Relaxed structures: WSi2C3

Films of WSi2C3 with (100) faces were cut to different thicknesses. Each has the bulk's composition, and bare surfaces. Indices refer to the conventional cell of the ordered crystal (I-4m2). The in-plane lattice was held at the bulk's, and all atoms relaxed.

WSi2C3 (I-4m2), relaxed in r2SCAN (VASP):
{"group": "I-4m2", "cell": {"a": 3.11, "c": 14.019}, "sites": [["C", "2a", 0, 0, 0], ["C", "4e", 0, 0, 0.3451], ["Si", "4f", 0, 0.5, 0.0777], ["W", "2d", 0, 0.5, 0.75]]}

The (100) surface of WSi2C3 (I-4m2), 4.7 Å film, relaxed in r2SCAN (VASP):
18
Lattice="3.1098 0 0 0 14.0178 0 0 0 16.1031" pbc="T T F"
C 1.555 2.155 6.4
C 1.555 6.892 6.438
C 1.555 11.76 6.521
Si 0 6.083 6.733
Si 0 1.4 6.803
W 0 10.649 6.826
W 1.555 3.292 8.052
C 0 4.725 8.052
Si 1.555 7.921 8.052
C 0 8.939 8.052
Si 1.555 12.919 8.052
C 0 13.992 8.052
Si 0 1.4 9.301
W 0 10.649 9.277
Si 0 6.083 9.37
C 1.555 11.76 9.582
C 1.555 2.155 9.703
C 1.555 6.892 9.665

The (100) surface of WSi2C3 (I-4m2), 4.7 Å film, relaxed in PBEsol (Quantum ESPRESSO):
18
Lattice="3.1019 0 0 0 13.9898 0 0 0 16.1031" pbc="T T F"
C 1.551 2.16 6.395
C 1.551 6.887 6.439
C 1.551 11.74 6.513
Si 0 6.061 6.737
Si 0 1.391 6.796
W 0 10.625 6.827
W 1.551 3.285 8.052
C 0 4.703 8.052
Si 1.551 7.913 8.052
C 0 8.929 8.052
Si 1.551 12.888 8.052
C 0 13.962 8.052
Si 0 1.391 9.307
W 0 10.625 9.276
Si 0 6.061 9.366
C 1.551 11.74 9.591
C 1.551 2.16 9.708
C 1.551 6.887 9.665

The (100) surface of WSi2C3 (I-4m2), 6.2 Å film, relaxed in r2SCAN (VASP):
24
Lattice="3.1098 0 0 0 14.0178 0 0 0 17.6546" pbc="T T F"
C 1.555 6.895 6.304
C 1.555 2.119 6.585
Si 0 6.058 6.586
W 0 10.681 6.579
C 1.555 11.791 6.749
Si 0 1.417 7.095
Si 1.555 8.044 7.756
C 0 9.089 7.804
C 0 4.765 7.871
W 1.555 3.338 8.142
Si 1.555 12.924 8.261
C 0 13.994 8.276
Si 0 5.915 9.394
C 1.555 6.986 9.379
W 0 10.347 9.513
C 1.555 11.774 9.783
Si 0 1.035 9.898
C 1.555 2.08 9.851
Si 1.555 8.426 10.559
C 0 4.782 10.906
W 1.555 3.672 11.076
C 0 9.128 11.07
Si 1.555 13.067 11.069
C 0 13.903 11.351

The (100) surface of WSi2C3 (I-4m2), 6.2 Å film, relaxed in PBEsol (Quantum ESPRESSO):
24
Lattice="3.1019 0 0 0 13.9898 0 0 0 17.6546" pbc="T T F"
C 1.551 6.844 6.273
Si 0 6.002 6.537
C 1.551 2.138 6.635
W 0 10.691 6.6
C 1.551 11.813 6.719
Si 0 1.4 7.113
Si 1.551 8.015 7.714
C 0 9.072 7.773
C 0 4.702 7.867
W 1.551 3.391 8.189
Si 1.551 12.898 8.254
C 0 13.967 8.31
C 1.551 6.972 9.345
Si 0 5.903 9.4
W 0 10.386 9.466
C 1.551 11.697 9.788
Si 0 1.021 9.941
C 1.551 2.078 9.882
Si 1.551 8.395 10.542
C 0 4.818 10.935
C 0 9.133 11.019
W 1.551 3.696 11.055
Si 1.551 12.997 11.117
C 0 13.839 11.382

The (100) surface of WSi2C3 (I-4m2), 7.8 Å film, relaxed in r2SCAN (VASP):
30
Lattice="3.1098 0 0 0 14.0178 0 0 0 19.2062" pbc="T T F"
C 1.555 2.123 6.335
C 1.555 7.027 6.527
W 0 10.516 6.647
C 1.555 11.651 6.632
Si 0 1.436 6.83
Si 0 6.179 6.793
W 1.555 3.304 7.922
C 0 4.78 7.983
Si 1.555 12.924 8
C 0 13.996 8.027
Si 1.555 8.062 8.07
C 0 9.139 8.135
Si 0 1.068 9.603
C 1.555 2.133 9.603
Si 0 5.855 9.603
C 1.555 6.953 9.603
W 0 10.594 9.603
C 1.555 11.901 9.603
Si 1.555 8.062 11.137
C 0 9.139 11.071
C 0 4.78 11.223
Si 1.555 12.924 11.206
C 0 13.996 11.18
W 1.555 3.304 11.284
Si 0 1.436 12.376
Si 0 6.179 12.414
W 0 10.516 12.559
C 1.555 11.651 12.574
C 1.555 7.027 12.68
C 1.555 2.123 12.871

The (100) surface of WSi2C3 (I-4m2), 7.8 Å film, relaxed in PBEsol (Quantum ESPRESSO):
30
Lattice="3.1019 0 0 0 13.9898 0 0 0 19.2062" pbc="T T F"
C 1.551 2.146 6.351
C 1.551 7.059 6.513
W 0 10.447 6.637
C 1.551 11.591 6.635
Si 0 1.439 6.848
Si 0 6.197 6.798
W 1.551 3.315 7.943
C 0 4.776 7.97
Si 1.551 12.878 7.994
C 0 13.955 8.022
Si 1.551 8.05 8.09
C 0 9.127 8.159
Si 0 1.048 9.603
C 1.551 2.124 9.603
Si 0 5.833 9.603
C 1.551 6.925 9.603
W 0 10.579 9.603
C 1.551 11.868 9.603
C 0 9.127 11.047
Si 1.551 8.05 11.116
C 0 4.776 11.237
Si 1.551 12.878 11.212
C 0 13.955 11.185
W 1.551 3.315 11.263
Si 0 1.439 12.358
Si 0 6.197 12.408
W 0 10.447 12.569
C 1.551 11.591 12.571
C 1.551 7.059 12.694
C 1.551 2.146 12.855

The (100) surface of WSi2C3 (I-4m2), 9.3 Å film, relaxed in r2SCAN (VASP):
36
Lattice="3.1098 0 0 0 14.0178 0 0 0 20.7577" pbc="T T F"
C 1.555 6.874 6.356
C 1.555 2.103 6.48
Si 0 6.061 6.646
C 1.555 11.862 6.611
W 0 10.721 6.799
Si 0 1.429 6.996
Si 1.555 7.989 7.846
C 0 4.74 7.922
C 0 9.01 7.886
W 1.555 3.29 8.054
Si 1.555 12.973 8.116
C 0 0.022 8.219
Si 0 5.88 9.435
W 0 10.612 9.373
C 1.555 6.951 9.474
C 1.555 11.843 9.719
Si 0 1.099 9.797
C 1.555 2.188 9.828
C 0 9.197 10.93
C 0 4.834 11.039
Si 1.555 8.108 10.961
Si 1.555 12.889 11.323
C 0 13.959 11.284
W 1.555 3.603 11.385
C 1.555 7.031 12.538
Si 0 5.964 12.642
W 0 10.299 12.704
C 1.555 11.749 12.835
Si 0 0.98 12.912
C 1.555 2.001 12.872
Si 1.555 8.438 13.762
W 1.555 3.712 13.958
C 0 4.853 14.147
Si 1.555 13.07 14.112
C 0 9.112 14.278
C 0 13.883 14.401

The (100) surface of WSi2C3 (I-4m2), 9.3 Å film, relaxed in PBEsol (Quantum ESPRESSO):
36
Lattice="3.1019 0 0 0 13.9898 0 0 0 20.7577" pbc="T T F"
C 1.551 6.878 6.34
C 1.551 2.127 6.513
Si 0 6.051 6.628
C 1.551 11.843 6.604
W 0 10.698 6.792
Si 0 1.42 7.016
Si 1.551 7.978 7.848
C 0 4.714 7.899
C 0 9.002 7.893
W 1.551 3.31 8.093
Si 1.551 12.931 8.133
C 0 0.015 8.236
Si 0 5.856 9.427
W 0 10.583 9.373
C 1.551 6.928 9.46
C 1.551 11.807 9.735
Si 0 1.092 9.813
C 1.551 2.184 9.839
Si 1.551 8.087 10.945
C 0 9.179 10.919
C 0 4.812 11.023
Si 1.551 12.851 11.331
C 0 13.923 11.298
W 1.551 3.588 11.384
C 1.551 7.01 12.522
Si 0 5.936 12.625
W 0 10.305 12.665
Si 0 0.983 12.91
C 1.551 2.007 12.865
C 1.551 11.708 12.859
Si 1.551 8.415 13.742
W 1.551 3.703 13.965
Si 1.551 13.046 14.13
C 0 4.848 14.154
C 0 9.122 14.244
C 0 13.873 14.418
